Relaxed structures: Cr

In pure Cr, one Cr atom in 32 (14-fold site) was replaced by Mn, Ni or Mo. All runs used one cell of 32 atoms, in which the atoms and the lattice relaxed.

Cr (Pm-3n), relaxed in r2SCAN:
{"group": "Pm-3n", "cell": {"a": 4.509}, "sites": [["Cr", "2a", 0, 0, 0], ["Cr", "6d", 0, 0.25, 0.5]]}

Cr (Pm-3n), relaxed in HSE06:
{"group": "Pm-3n", "cell": {"a": 4.477}, "sites": [["Cr", "2a", 0, 0, 0], ["Cr", "6d", 0, 0.25, 0.5]]}

Mn substituting for Cr (14-fold site) in Cr (Pm-3n), 1 in 32, relaxed in r2SCAN:
{"group": "I-4m2", "cell": {"a": 9.006, "c": 9.017}, "sites": [["Cr", "2b", 0, 0, 0.5], ["Cr", "2c", 0, 0.5, 0.25], ["Cr", "2d", 0, 0.5, 0.75], ["Cr", "4e", 0, 0, 0.2495], ["Cr", "4f", 0, 0.5, 0.5009], ["Cr", "8i", 0, 0.2483, 0.8758], ["Cr", "8i", 0, 0.25, 0.3751], ["Cr", "16j", 0.1248, 0.25, 0.6252], ["Cr", "16j", 0.1249, 0.25, 0.1254], ["Mn", "2a", 0, 0, 0]]}

Mn substituting for Cr (14-fold site) in Cr (Pm-3n), 1 in 32, relaxed in PBEsol:
{"group": "I-4m2", "cell": {"a": 8.964, "c": 8.978}, "sites": [["Cr", "2b", 0, 0, 0.5], ["Cr", "2c", 0, 0.5, 0.25], ["Cr", "2d", 0, 0.5, 0.75], ["Cr", "4e", 0, 0, 0.2498], ["Cr", "4f", 0, 0.5, 0.5008], ["Cr", "8i", 0, 0.2483, 0.8756], ["Cr", "8i", 0, 0.25, 0.3751], ["Cr", "16j", 0.1249, 0.2502, 0.6251], ["Cr", "16j", 0.1249, 0.25, 0.1254], ["Mn", "2a", 0, 0, 0]]}

Mn substituting for Cr (14-fold site) in Cr (Pm-3n), 1 in 32, relaxed in HSE06:
{"group": "I-4m2", "cell": {"a": 8.945, "c": 8.953}, "sites": [["Cr", "2b", 0, 0, 0.5], ["Cr", "2c", 0, 0.5, 0.25], ["Cr", "2d", 0, 0.5, 0.75], ["Cr", "4e", 0, 0, 0.2488], ["Cr", "4f", 0, 0.5, 0.5012], ["Cr", "8i", 0, 0.2482, 0.8758], ["Cr", "8i", 0, 0.2499, 0.3751], ["Cr", "16j", 0.1245, 0.2498, 0.6252], ["Cr", "16j", 0.1249, 0.2502, 0.1255], ["Mn", "2a", 0, 0, 0]]}

Ni substituting for Cr (14-fold site) in Cr (Pm-3n), 1 in 32, relaxed in r2SCAN:
{"group": "I-4m2", "cell": {"a": 8.993, "c": 9.046}, "sites": [["Cr", "2b", 0, 0, 0.5], ["Cr", "2c", 0, 0.5, 0.25], ["Cr", "2d", 0, 0.5, 0.75], ["Cr", "4e", 0, 0, 0.2574], ["Cr", "4f", 0, 0.5, 0.5014], ["Cr", "8i", 0, 0.2469, 0.8746], ["Cr", "8i", 0, 0.2509, 0.3758], ["Cr", "16j", 0.1252, 0.2509, 0.6249], ["Cr", "16j", 0.1256, 0.2486, 0.1261], ["Ni", "2a", 0, 0, 0]]}

Ni substituting for Cr (14-fold site) in Cr (Pm-3n), 1 in 32, relaxed in PBEsol:
{"group": "I-4m2", "cell": {"a": 8.951, "c": 9.007}, "sites": [["Cr", "2b", 0, 0, 0.5], ["Cr", "2c", 0, 0.5, 0.25], ["Cr", "2d", 0, 0.5, 0.75], ["Cr", "4e", 0, 0, 0.2575], ["Cr", "4f", 0, 0.5, 0.5014], ["Cr", "8i", 0, 0.2471, 0.8745], ["Cr", "8i", 0, 0.2511, 0.376], ["Cr", "16j", 0.1252, 0.251, 0.6248], ["Cr", "16j", 0.1253, 0.2488, 0.1261], ["Ni", "2a", 0, 0, 0]]}

Ni substituting for Cr (14-fold site) in Cr (Pm-3n), 1 in 32, relaxed in HSE06:
{"group": "I-4m2", "cell": {"a": 8.93, "c": 8.984}, "sites": [["Cr", "2b", 0, 0, 0.5], ["Cr", "2c", 0, 0.5, 0.25], ["Cr", "2d", 0, 0.5, 0.75], ["Cr", "4e", 0, 0, 0.2581], ["Cr", "4f", 0, 0.5, 0.5018], ["Cr", "8i", 0, 0.2466, 0.8741], ["Cr", "8i", 0, 0.2504, 0.3755], ["Cr", "16j", 0.1259, 0.2505, 0.6249], ["Cr", "16j", 0.1271, 0.2484, 0.1263], ["Ni", "2a", 0, 0, 0]]}

Mo substituting for Cr (14-fold site) in Cr (Pm-3n), 1 in 32, relaxed in r2SCAN:
{"group": "I-4m2", "cell": {"a": 9.052, "c": 9.066}, "sites": [["Cr", "2b", 0, 0, 0.5], ["Cr", "2c", 0, 0.5, 0.25], ["Cr", "2d", 0, 0.5, 0.75], ["Cr", "4e", 0, 0, 0.2575], ["Cr", "4f", 0, 0.5, 0.0009], ["Cr", "8i", 0, 0.2506, 0.3748], ["Cr", "8i", 0, 0.2543, 0.8725], ["Cr", "16j", 0.1252, 0.2502, 0.6246], ["Cr", "16j", 0.1259, 0.2522, 0.1253], ["Mo", "2a", 0, 0, 0]]}

Mo substituting for Cr (14-fold site) in Cr (Pm-3n), 1 in 32, relaxed in PBEsol:
{"group": "I-4m2", "cell": {"a": 9.008, "c": 9.024}, "sites": [["Cr", "2b", 0, 0, 0.5], ["Cr", "2c", 0, 0.5, 0.25], ["Cr", "2d", 0, 0.5, 0.75], ["Cr", "4e", 0, 0, 0.2573], ["Cr", "4f", 0, 0.5, 0.0009], ["Cr", "8i", 0, 0.2506, 0.3749], ["Cr", "8i", 0, 0.2542, 0.8725], ["Cr", "16j", 0.1251, 0.2501, 0.6246], ["Cr", "16j", 0.1258, 0.2522, 0.1253], ["Mo", "2a", 0, 0, 0]]}

Mo substituting for Cr (14-fold site) in Cr (Pm-3n), 1 in 32, relaxed in HSE06:
{"group": "I-4m2", "cell": {"a": 8.988, "c": 9.005}, "sites": [["Cr", "2b", 0, 0, 0.5], ["Cr", "2c", 0, 0.5, 0.25], ["Cr", "2d", 0, 0.5, 0.75], ["Cr", "4e", 0, 0, 0.2589], ["Cr", "4f", 0, 0.5, 0.0012], ["Cr", "8i", 0, 0.2508, 0.3746], ["Cr", "8i", 0, 0.2548, 0.8725], ["Cr", "16j", 0.126, 0.2506, 0.6247], ["Cr", "16j", 0.1265, 0.2522, 0.1252], ["Mo", "2a", 0, 0, 0]]}
